Relaxed structures: Ti4AlSiC2

In Ti4AlSiC2, one Ti atom in 16 (site 1 of 2) was replaced by Hf or Ta. All runs used one cell of 32 atoms, in which the atoms and the lattice relaxed.

Ti4AlSiC2 (P-6m2), relaxed in r2SCAN+D3(BJ):
{"group": "P-6m2", "cell": {"a": 3.036, "c": 13.159}, "sites": [["Al", "1a", 0, 0, 0], ["C", "2i", "2/3", "1/3", 0.2577], ["Si", "1d", "1/3", "2/3", 0.5], ["Ti", "2g", 0, 0, 0.3471], ["Ti", "2h", "1/3", "2/3", 0.171]]}

Ti4AlSiC2 (P-6m2), relaxed in HSE06:
{"group": "P-6m2", "cell": {"a": 3.039, "c": 13.167}, "sites": [["Al", "1a", 0, 0, 0], ["C", "2h", "1/3", "2/3", 0.2578], ["Si", "1f", "2/3", "1/3", 0.5], ["Ti", "2g", 0, 0, 0.3466], ["Ti", "2i", "2/3", "1/3", 0.172]]}

Hf substituting for Ti (site 1 of 2) in Ti4AlSiC2 (P-6m2), 1 in 16, relaxed in r2SCAN:
{"group": "P3m1", "cell": {"a": 6.14, "c": 13.265}, "sites": [["Al", "1a", 0, 0, 0.9996], ["Al", "3d", 0.0004, 0.5002, 0.9993], ["C", "1b", "1/3", "2/3", 0.2555], ["C", "1b", "1/3", "2/3", 0.7444], ["C", "3d", 0.332, 0.166, 0.7422], ["C", "3d", 0.3371, 0.1685, 0.2555], ["Hf", "1a", 0, 0, 0.3546], ["Si", "1c", "2/3", "1/3", 0.4999], ["Si", "3d", 0.1811, 0.3623, 0.5027], ["Ti", "1a", 0, 0, 0.6505], ["Ti", "1c", "2/3", "1/3", 0.1696], ["Ti", "1c", "2/3", "1/3", 0.8286], ["Ti", "3d", 0.166, 0.332, 0.8286], ["Ti", "3d", 0.1668, 0.3336, 0.1703], ["Ti", "3d", 0.5001, 0.0002, 0.3445], ["Ti", "3d", 0.5002, 0.0003, 0.656]]}

Hf substituting for Ti (site 1 of 2) in Ti4AlSiC2 (P-6m2), 1 in 16, relaxed in PBEsol:
{"group": "P3m1", "cell": {"a": 6.094, "c": 13.208}, "sites": [["Al", "1a", 0, 0, 0.9996], ["Al", "3d", 0.0005, 0.5003, 0.9992], ["C", "1b", "1/3", "2/3", 0.2558], ["C", "1b", "1/3", "2/3", 0.7443], ["C", "3d", 0.332, 0.166, 0.7425], ["C", "3d", 0.3375, 0.1687, 0.2552], ["Hf", "1a", 0, 0, 0.3538], ["Si", "1c", "2/3", "1/3", 0.5], ["Si", "3d", 0.1793, 0.3585, 0.5029], ["Ti", "1a", 0, 0, 0.6511], ["Ti", "1c", "2/3", "1/3", 0.1695], ["Ti", "1c", "2/3", "1/3", 0.8284], ["Ti", "3d", 0.1661, 0.3322, 0.8285], ["Ti", "3d", 0.167, 0.3339, 0.1704], ["Ti", "3d", 0.5001, 0.0003, 0.3445], ["Ti", "3d", 0.5002, 0.0003, 0.656]]}

Hf substituting for Ti (site 1 of 2) in Ti4AlSiC2 (P-6m2), 1 in 16, relaxed in r2SCAN+D3(BJ):
{"group": "P3m1", "cell": {"a": 6.106, "c": 13.197}, "sites": [["Al", "1a", 0, 0, 0.9996], ["Al", "3d", 0.0005, 0.5002, 0.9992], ["C", "1b", "1/3", "2/3", 0.2554], ["C", "1b", "1/3", "2/3", 0.7446], ["C", "3d", 0.3319, 0.166, 0.7424], ["C", "3d", 0.3372, 0.1686, 0.2553], ["Hf", "1a", 0, 0, 0.3548], ["Si", "1c", "2/3", "1/3", 0.4999], ["Si", "3d", 0.1809, 0.3617, 0.5028], ["Ti", "1a", 0, 0, 0.6501], ["Ti", "1c", "2/3", "1/3", 0.1689], ["Ti", "1c", "2/3", "1/3", 0.8293], ["Ti", "3d", 0.166, 0.332, 0.8292], ["Ti", "3d", 0.1668, 0.3336, 0.1697], ["Ti", "3d", 0.5001, 0.0002, 0.3448], ["Ti", "3d", 0.5002, 0.0004, 0.6557]]}

Hf substituting for Ti (site 1 of 2) in Ti4AlSiC2 (P-6m2), 1 in 16, relaxed in HSE06:
{"group": "P3m1", "cell": {"a": 6.112, "c": 13.212}, "sites": [["Al", "1a", 0, 0, 0.9996], ["Al", "3d", 0.0009, 0.5004, 0.9992], ["C", "1b", "1/3", "2/3", 0.2556], ["C", "1b", "1/3", "2/3", 0.7444], ["C", "3d", 0.3321, 0.166, 0.7425], ["C", "3d", 0.3381, 0.169, 0.255], ["Hf", "1a", 0, 0, 0.3543], ["Si", "1c", "2/3", "1/3", 0.5], ["Si", "3d", 0.18, 0.36, 0.5031], ["Ti", "1a", 0, 0, 0.6511], ["Ti", "1c", "2/3", "1/3", 0.1696], ["Ti", "1c", "2/3", "1/3", 0.8283], ["Ti", "3d", 0.1661, 0.3321, 0.8283], ["Ti", "3d", 0.1669, 0.3338, 0.1707], ["Ti", "3d", 0.5002, 0.0005, 0.6562], ["Ti", "3d", 0.5002, 0.0005, 0.3443]]}

Ta substituting for Ti (site 1 of 2) in Ti4AlSiC2 (P-6m2), 1 in 16, relaxed in r2SCAN:
{"group": "P3m1", "cell": {"a": 6.109, "c": 13.245}, "sites": [["Al", "1a", 0, 0, 0.9998], ["Al", "3d", 0.5002, 0.0004, 0.9997], ["C", "1b", "1/3", "2/3", 0.2567], ["C", "1b", "1/3", "2/3", 0.743], ["C", "3d", 0.3326, 0.1663, 0.7421], ["C", "3d", 0.334, 0.167, 0.2571], ["Si", "1c", "2/3", "1/3", 0.5009], ["Si", "3d", 0.173, 0.3461, 0.5007], ["Ta", "1a", 0, 0, 0.3504], ["Ti", "1a", 0, 0, 0.6514], ["Ti", "1c", "2/3", "1/3", 0.1714], ["Ti", "1c", "2/3", "1/3", 0.8282], ["Ti", "3d", 0.0005, 0.5002, 0.3472], ["Ti", "3d", 0.1664, 0.3328, 0.8285], ["Ti", "3d", 0.1671, 0.3342, 0.1705], ["Ti", "3d", 0.5, 0, 0.6535]]}

Ta substituting for Ti (site 1 of 2) in Ti4AlSiC2 (P-6m2), 1 in 16, relaxed in PBEsol:
{"group": "P3m1", "cell": {"a": 6.066, "c": 13.184}, "sites": [["Al", "1a", 0, 0, 0.9998], ["Al", "3d", 0.5001, 0.0002, 0.9996], ["C", "1b", "1/3", "2/3", 0.2569], ["C", "1b", "1/3", "2/3", 0.743], ["C", "3d", 0.3326, 0.1663, 0.7422], ["C", "3d", 0.3345, 0.1673, 0.2569], ["Si", "1c", "2/3", "1/3", 0.5009], ["Si", "3d", 0.1726, 0.3452, 0.501], ["Ta", "1a", 0, 0, 0.3501], ["Ti", "1a", 0, 0, 0.6518], ["Ti", "1c", "2/3", "1/3", 0.1712], ["Ti", "1c", "2/3", "1/3", 0.8282], ["Ti", "3d", 0.0004, 0.5002, 0.347], ["Ti", "3d", 0.1664, 0.3328, 0.8284], ["Ti", "3d", 0.1671, 0.3343, 0.1706], ["Ti", "3d", 0.5, 0.0001, 0.6537]]}

Ta substituting for Ti (site 1 of 2) in Ti4AlSiC2 (P-6m2), 1 in 16, relaxed in r2SCAN+D3(BJ):
{"group": "P3m1", "cell": {"a": 6.075, "c": 13.178}, "sites": [["Al", "1a", 0, 0, 0.9998], ["Al", "3d", 0.5002, 0.0004, 0.9997], ["C", "1b", "1/3", "2/3", 0.2565], ["C", "1b", "1/3", "2/3", 0.7433], ["C", "3d", 0.3326, 0.1663, 0.7423], ["C", "3d", 0.3341, 0.1671, 0.2568], ["Si", "1c", "2/3", "1/3", 0.501], ["Si", "3d", 0.1731, 0.3462, 0.5008], ["Ta", "1a", 0, 0, 0.3508], ["Ti", "1a", 0, 0, 0.6511], ["Ti", "1c", "2/3", "1/3", 0.1706], ["Ti", "1c", "2/3", "1/3", 0.8289], ["Ti", "3d", 0.0004, 0.5002, 0.3474], ["Ti", "3d", 0.1664, 0.3328, 0.8292], ["Ti", "3d", 0.1671, 0.3342, 0.1699], ["Ti", "3d", 0.5, 0, 0.6533]]}

Ta substituting for Ti (site 1 of 2) in Ti4AlSiC2 (P-6m2), 1 in 16, relaxed in HSE06:
{"group": "P3m1", "cell": {"a": 6.08, "c": 13.191}, "sites": [["Al", "1a", 0, 0, 0.9998], ["Al", "3d", 0.5001, 0.0001, 0.9997], ["C", "1b", "1/3", "2/3", 0.2566], ["C", "1b", "1/3", "2/3", 0.7431], ["C", "3d", 0.3326, 0.1663, 0.7423], ["C", "3d", 0.3348, 0.1674, 0.2566], ["Si", "1c", "2/3", "1/3", 0.501], ["Si", "3d", 0.1726, 0.3453, 0.5009], ["Ta", "1a", 0, 0, 0.3504], ["Ti", "1a", 0, 0, 0.6518], ["Ti", "1c", "2/3", "1/3", 0.1715], ["Ti", "1c", "2/3", "1/3", 0.8279], ["Ti", "3d", 0.0003, 0.5001, 0.3469], ["Ti", "3d", 0.1664, 0.3329, 0.8282], ["Ti", "3d", 0.167, 0.3341, 0.1709], ["Ti", "3d", 0.5, 0.0001, 0.6537]]}
